Relaxed structures: Ga4Al2P5As

Biaxial strain was applied to Ga4Al2P5As in the (001) plane. Positive strain is tensile. Indices refer to the conventional cell of the ordered crystal (Cm). The atoms and the rest of the lattice relaxed, so that the only stress is the imposed one.

Ga4Al2P5As (Cm), relaxed in RPBE (GPAW):
{"group": "Cm", "cell": {"a": 14.714, "b": 3.962, "c": 9.455, "beta": 105.75}, "sites": [["Al", "2a", 0.1116, 0, 0.2295], ["Al", "2a", 0.4419, 0, 0.8841], ["As", "2a", 0.0972, 0.5, 0.07], ["Ga", "2a", 0.0551, 0, 0.6122], ["Ga", "2a", 0.225, 0.5, 0.9418], ["Ga", "2a", 0.278, 0.5, 0.5546], ["Ga", "2a", 0.3888, 0, 0.2773], ["P", "2a", 0.153, 0.5, 0.6791], ["P", "2a", 0.2641, 0, 0.4027], ["P", "2a", 0.3214, 0, 0.012], ["P", "2a", 0.4299, 0.5, 0.7362], ["P", "2a", 0.4861, 0.5, 0.3485]]}

Ga4Al2P5As (Cm), -2% biaxial strain in the (001) plane, relaxed in PBEsol (VASP):
{"group": "Cm", "cell": {"a": 14.099, "b": 3.791, "c": 9.371, "beta": 105.63}, "sites": [["Al", "2a", 0.111, 0, 0.2289], ["Al", "2a", 0.4413, 0, 0.8829], ["As", "2a", 0.0976, 0.5, 0.0676], ["Ga", "2a", 0.055, 0, 0.6113], ["Ga", "2a", 0.2253, 0.5, 0.94], ["Ga", "2a", 0.2774, 0.5, 0.5539], ["Ga", "2a", 0.3878, 0, 0.2777], ["P", "2a", 0.1545, 0.5, 0.6812], ["P", "2a", 0.2644, 0, 0.4039], ["P", "2a", 0.3223, 0, 0.0164], ["P", "2a", 0.4292, 0.5, 0.7321], ["P", "2a", 0.4861, 0.5, 0.3521]]}

Ga4Al2P5As (Cm), -2% biaxial strain in the (001) plane, relaxed in RPBE (GPAW):
{"group": "Cm", "cell": {"a": 14.419, "b": 3.883, "c": 9.576, "beta": 105.49}, "sites": [["Al", "2a", 0.1112, 0, 0.2285], ["Al", "2a", 0.4415, 0, 0.8831], ["As", "2a", 0.0964, 0.5, 0.0688], ["Ga", "2a", 0.0548, 0, 0.6116], ["Ga", "2a", 0.2248, 0.5, 0.9412], ["Ga", "2a", 0.2775, 0.5, 0.5537], ["Ga", "2a", 0.3885, 0, 0.2768], ["P", "2a", 0.1542, 0.5, 0.6816], ["P", "2a", 0.2636, 0, 0.4018], ["P", "2a", 0.3228, 0, 0.0147], ["P", "2a", 0.4292, 0.5, 0.7349], ["P", "2a", 0.4873, 0.5, 0.3512]]}

Ga4Al2P5As (Cm), -1% biaxial strain in the (001) plane, relaxed in PBEsol (VASP):
{"group": "Cm", "cell": {"a": 14.243, "b": 3.829, "c": 9.306, "beta": 105.74}, "sites": [["Al", "2a", 0.1112, 0, 0.2294], ["Al", "2a", 0.4415, 0, 0.8834], ["As", "2a", 0.0979, 0.5, 0.0681], ["Ga", "2a", 0.0552, 0, 0.6117], ["Ga", "2a", 0.2254, 0.5, 0.9405], ["Ga", "2a", 0.2777, 0.5, 0.5543], ["Ga", "2a", 0.388, 0, 0.278], ["P", "2a", 0.1538, 0.5, 0.68], ["P", "2a", 0.2647, 0, 0.4042], ["P", "2a", 0.3215, 0, 0.0149], ["P", "2a", 0.4295, 0.5, 0.7328], ["P", "2a", 0.4855, 0.5, 0.3507]]}

Ga4Al2P5As (Cm), -1% biaxial strain in the (001) plane, relaxed in RPBE (GPAW):
{"group": "Cm", "cell": {"a": 14.566, "b": 3.922, "c": 9.515, "beta": 105.61}, "sites": [["Al", "2a", 0.1114, 0, 0.229], ["Al", "2a", 0.4417, 0, 0.8836], ["As", "2a", 0.0968, 0.5, 0.0694], ["Ga", "2a", 0.055, 0, 0.6119], ["Ga", "2a", 0.2249, 0.5, 0.9416], ["Ga", "2a", 0.2778, 0.5, 0.5542], ["Ga", "2a", 0.3887, 0, 0.2771], ["P", "2a", 0.1536, 0.5, 0.6803], ["P", "2a", 0.2638, 0, 0.4022], ["P", "2a", 0.3221, 0, 0.0134], ["P", "2a", 0.4296, 0.5, 0.7355], ["P", "2a", 0.4867, 0.5, 0.3499]]}

Ga4Al2P5As (Cm), +1% biaxial strain in the (001) plane, relaxed in PBEsol (VASP):
{"group": "Cm", "cell": {"a": 14.531, "b": 3.907, "c": 9.176, "beta": 105.98}, "sites": [["Al", "2a", 0.1117, 0, 0.2304], ["Al", "2a", 0.4419, 0, 0.8845], ["As", "2a", 0.0986, 0.5, 0.0694], ["Ga", "2a", 0.0554, 0, 0.6123], ["Ga", "2a", 0.2255, 0.5, 0.9412], ["Ga", "2a", 0.2783, 0.5, 0.5553], ["Ga", "2a", 0.3883, 0, 0.2786], ["P", "2a", 0.1526, 0.5, 0.6772], ["P", "2a", 0.2653, 0, 0.4051], ["P", "2a", 0.32, 0, 0.0119], ["P", "2a", 0.4303, 0.5, 0.7343], ["P", "2a", 0.4842, 0.5, 0.3477]]}

Ga4Al2P5As (Cm), +1% biaxial strain in the (001) plane, relaxed in RPBE (GPAW):
{"group": "Cm", "cell": {"a": 14.861, "b": 4.002, "c": 9.395, "beta": 105.89}, "sites": [["Al", "2a", 0.1118, 0, 0.23], ["Al", "2a", 0.4421, 0, 0.8847], ["As", "2a", 0.0975, 0.5, 0.0707], ["Ga", "2a", 0.0552, 0, 0.6124], ["Ga", "2a", 0.2251, 0.5, 0.942], ["Ga", "2a", 0.2783, 0.5, 0.5551], ["Ga", "2a", 0.3889, 0, 0.2776], ["P", "2a", 0.1524, 0.5, 0.6777], ["P", "2a", 0.2644, 0, 0.4032], ["P", "2a", 0.3208, 0, 0.0106], ["P", "2a", 0.4303, 0.5, 0.7369], ["P", "2a", 0.4855, 0.5, 0.3471]]}

Ga4Al2P5As (Cm), +2% biaxial strain in the (001) plane, relaxed in PBEsol (VASP):
{"group": "Cm", "cell": {"a": 14.674, "b": 3.945, "c": 9.111, "beta": 106.11}, "sites": [["Al", "2a", 0.1119, 0, 0.231], ["Al", "2a", 0.4421, 0, 0.8851], ["As", "2a", 0.0989, 0.5, 0.0702], ["Ga", "2a", 0.0555, 0, 0.6125], ["Ga", "2a", 0.2255, 0.5, 0.9415], ["Ga", "2a", 0.2786, 0.5, 0.5558], ["Ga", "2a", 0.3884, 0, 0.2788], ["P", "2a", 0.1519, 0.5, 0.6757], ["P", "2a", 0.2656, 0, 0.4056], ["P", "2a", 0.3193, 0, 0.0103], ["P", "2a", 0.4307, 0.5, 0.7352], ["P", "2a", 0.4836, 0.5, 0.3461]]}

Ga4Al2P5As (Cm), +2% biaxial strain in the (001) plane, relaxed in RPBE (GPAW):
{"group": "Cm", "cell": {"a": 15.008, "b": 4.041, "c": 9.337, "beta": 106.03}, "sites": [["Al", "2a", 0.112, 0, 0.2305], ["Al", "2a", 0.4422, 0, 0.8852], ["As", "2a", 0.0979, 0.5, 0.0714], ["Ga", "2a", 0.0552, 0, 0.6126], ["Ga", "2a", 0.2251, 0.5, 0.9422], ["Ga", "2a", 0.2785, 0.5, 0.5556], ["Ga", "2a", 0.3889, 0, 0.2777], ["P", "2a", 0.1518, 0.5, 0.6764], ["P", "2a", 0.2647, 0, 0.4037], ["P", "2a", 0.3201, 0, 0.0092], ["P", "2a", 0.4306, 0.5, 0.7377], ["P", "2a", 0.4849, 0.5, 0.3457]]}

Ga4Al2P5As (Cm), +2% biaxial strain in the (001) plane, other dimensions held, relaxed in PBEsol (VASP):
{"group": "Cm", "cell": {"a": 14.674, "b": 3.945, "c": 9.255, "beta": 106.16}, "sites": [["Al", "2a", 0.1117, 0, 0.2303], ["Al", "2a", 0.4419, 0, 0.8845], ["As", "2a", 0.0986, 0.5, 0.0697], ["Ga", "2a", 0.0554, 0, 0.6122], ["Ga", "2a", 0.2253, 0.5, 0.9413], ["Ga", "2a", 0.2783, 0.5, 0.5553], ["Ga", "2a", 0.3883, 0, 0.2786], ["P", "2a", 0.1526, 0.5, 0.6771], ["P", "2a", 0.2653, 0, 0.4052], ["P", "2a", 0.3199, 0, 0.0116], ["P", "2a", 0.4304, 0.5, 0.7346], ["P", "2a", 0.4843, 0.5, 0.3475]]}

Ga4Al2P5As (Cm), +2% biaxial strain in the (001) plane, other dimensions held, relaxed in RPBE (GPAW):
{"group": "Cm", "cell": {"a": 15.008, "b": 4.041, "c": 9.468, "beta": 106.05}, "sites": [["Al", "2a", 0.1118, 0, 0.23], ["Al", "2a", 0.442, 0, 0.8848], ["As", "2a", 0.0976, 0.5, 0.0709], ["Ga", "2a", 0.0551, 0, 0.6124], ["Ga", "2a", 0.225, 0.5, 0.942], ["Ga", "2a", 0.2783, 0.5, 0.5552], ["Ga", "2a", 0.3889, 0, 0.2775], ["P", "2a", 0.1523, 0.5, 0.6776], ["P", "2a", 0.2644, 0, 0.4033], ["P", "2a", 0.3207, 0, 0.0103], ["P", "2a", 0.4303, 0.5, 0.7372], ["P", "2a", 0.4855, 0.5, 0.3469]]}
